Magnetic moments of MnZnCr4O8 (I-4m2)

The starting structure is that of CoZnCr4O8 (R3m), with Co replaced by Mn.

Method
VASP relaxed the atoms and the lattice in PBE+U, with PBE PAW potentials (O, Cr_pv, Mn_pv, Zn), a 520 eV cutoff, Gaussian smearing of 0.05 eV, U = 3.7 eV on Cr d, U = 3.9 eV on Mn d and 5×5×5 k-points along the computed cell's own vectors. r2SCAN was run once at that geometry, with no U, from the same starting spins. Its potential for Cr has the 3p shell in the core. The spins are collinear and spin–orbit coupling is left out, so no moment has an orbital part. An atom's moment is the part within a sphere round it, so the atoms' moments needn't add up to the cell's. In a test, such moments on V to Ni lay typically 0.2 to 0.4 μB from measured ordered moments. In a test, a search of spin orders like the one below ended with antiparallel spins for three in four known antiferromagnets, and with parallel ones for seven in eight ferromagnets.

Computing times, on virtual CPUs of a shared Intel Xeon server
Method | k-points | Work | Runs | Total CPU time
PBE+U (VASP) | 5×5×5 | 1 cell of 28 atoms, relaxed | 6 | 9 h
r2SCAN (VASP) | 5×5×5 | 1 cell of 28 atoms, fixed geometry | 1 | 3.3 h
A total includes any relaxation, mostly from another method's geometry, and further runs for band edges, spin states, other properties or references, whose cells and meshes can differ.

The relaxed crystal lies within 0.1 Å of the higher symmetry F-43m. In a test of crystals so near a higher symmetry, about one in twenty had stopped over 1 meV per atom short of its minimum. The PBE+U formation energy is against the pure elements, each relaxed by the same method but with no U on Cr or Mn. It includes the fitted corrections of Wang et al. (2021) that the Materials Project uses: −0.687 eV for each O, −1.999 eV for each Cr and −1.668 eV for each Mn. In a test on known compounds, such values lay typically 0.05 eV per atom from measured enthalpies, and over 0.18 in one case of ten. It doesn't show whether the crystal is stable against other compounds.

Structure
The crystal is tetragonal (I-4m2). Its 28-atom cell in POSCAR format:
MnZnCr4O8
1.0
-6.0289 -0.01 -0.0142
3.0058 -5.2261 0.0142
3.0404 1.7354 9.8592
O Cr Mn Zn
16 8 2 2
Direct
0.8646 0.4309 0.2955
0.8646 0.9309 0.7955
0.8617 0.6587 0.0677
0.8617 0.1587 0.5677
0.409 0.2059 0.0677
0.409 0.7059 0.5677
0.8646 0.2045 0.0691
0.8646 0.7045 0.5691
0.3878 0.6954 0.0832
0.3878 0.1954 0.5832
0.3908 0.4724 0.3061
0.3908 0.9724 0.8061
0.8336 0.9153 0.3061
0.8336 0.4153 0.8061
0.3878 0.9168 0.3046
0.3878 0.4168 0.8046
0.6247 0.5619 0.6876
0.1256 0.0629 0.6876
0.6248 0.0628 0.6876
0.6248 0.8124 0.4372
0.6248 0.3124 0.9372
0.6247 0.0619 0.1876
0.1256 0.5629 0.1876
0.6248 0.5628 0.1876
0.25 0.125 0.375
0.25 0.625 0.875
0 0 0
0 0.5 0.5

Spin moments in μB, in the same order of atoms:
PBE+U: −0.01 −0.01 0.01 0.01 0.01 0.01 −0.01 −0.01 −0.02 0.00 0.02 0.00 0.02 0.00 0.00 −0.02 2.92 2.92 −2.94 −2.91 −2.96 2.94 2.94 −2.92 4.56 −4.56 0.00 0.00
r2SCAN: 0.00 0.00 0.00 0.00 0.00 0.00 0.00 0.00 −0.02 0.02 0.02 −0.02 0.02 −0.02 0.02 −0.02 2.85 2.85 −2.88 −2.83 −2.90 2.88 2.88 −2.85 4.44 −4.44 0.00 0.00

Results
Property | Method and value
Net spin moment of the 28-atom cell | PBE+U gives 0.00 μB, r2SCAN gives 0.00 μB
Formation energy | PBE+U gives −2.299 eV/atom
Volume | PBE+U gives 11.10 Å³ per atom

In PBE+U the state given has antiparallel spins that cancel, and a gap at the computed k-points. Its spins started with sizes of 4 μB on Cr and 5 μB on Mn. The crystal was first relaxed from a start with parallel spins, and two other patterns of signs were then tried at that geometry. The lower lay 6 meV per atom of Cr or Mn below the first state, so it was relaxed in its turn and is the one given. The first had parallel spins, with a net moment of 34.00 μB for this cell. So small a difference leaves the true order open. The relaxation kept the symmetry of the atoms and their starting spins. Any distortions of under 0.02 Å were then averaged out. The crystal started in the space group R3m and ended in I-4m2. That change may belong to this one state at 0 K, and need not be seen in a sample.